Computed properties of Nb2Hf2C3 (I4/mmm)

Nb2Hf2C3 was built from Nb2W2C3 (I4/mmm; itself made from Nb4N3 by substitution) by replacing W by Hf.

We optimised the atoms and lattice with plane-wave PBEsol, keeping the symmetry. For comparison we relaxed it with the machine-learned potential SevenNet-0.

Computing times, on virtual CPUs of a shared Intel Xeon (Granite Rapids) server
Method | k-points | One run
PBEsol | 12×12×12 | 2.2 min on 1 CPU
r2SCAN | 12×12×12 | 2.3 min on 1 CPU
SevenNet-0 | n/a | under 1 s on 1 CPU
One run is the wall time to compute the 7-atom cell from scratch, at fixed geometry with those k-points, plus any analysis of its bands, orbitals and charges, which differs between methods.

The formation energy's elemental references include diamond-cubic C. The resistivity is only the part that phonons cause in a perfect, ordered crystal, by the Boltzmann equation with harmonic phonons and no thermal expansion. In tests, half of 39 compounds measured 1.2 to 2 times PBEsol's, in part from their defects. A third measured more, carbides often several times as much, and a few somewhat less. Spin-orbit coupling is left out, and can matter with Hf: in tests with Ta, W, Re, Ir and Pt, leaving it out put the resistivity 4 to 36% low. With a mean free path under about 3 nm a real metal's resistivity begins to saturate. That is left out, and may be why PBEsol puts titanium's and vanadium's about 25% high. The mean over directions is the inverse of the mean conductivity, and is near a polycrystal's value.

data_Nb2Hf2C3
_symmetry_space_group_name_H-M 'I4/mmm'
_symmetry_Int_Tables_number 139
_cell_length_a 4.534
_cell_length_b 4.534
_cell_length_c 8.905
_cell_angle_alpha 90
_cell_angle_beta 90
_cell_angle_gamma 90
loop_
_atom_site_label
_atom_site_fract_x
_atom_site_fract_y
_atom_site_fract_z
C1 0 0.5 0.25
C2 0 0 0
Nb1 0 0.5 0
Hf1 0 0 0.2441

Method | Formation energy (eV/atom) | Volume per atom (Å³) | Resistivity from phonons at 300 K (mean over directions), in μΩ cm | Bulk modulus (GPa)
PBEsol | −0.692 | 13.07 | 50.4 | 238
SevenNet-0 | −0.678 | 13.50 | n/a | 228

It has no band gap in PBEsol.

At 0 K, PBEsol finds no imaginary vibration in a supercell of 189 atoms.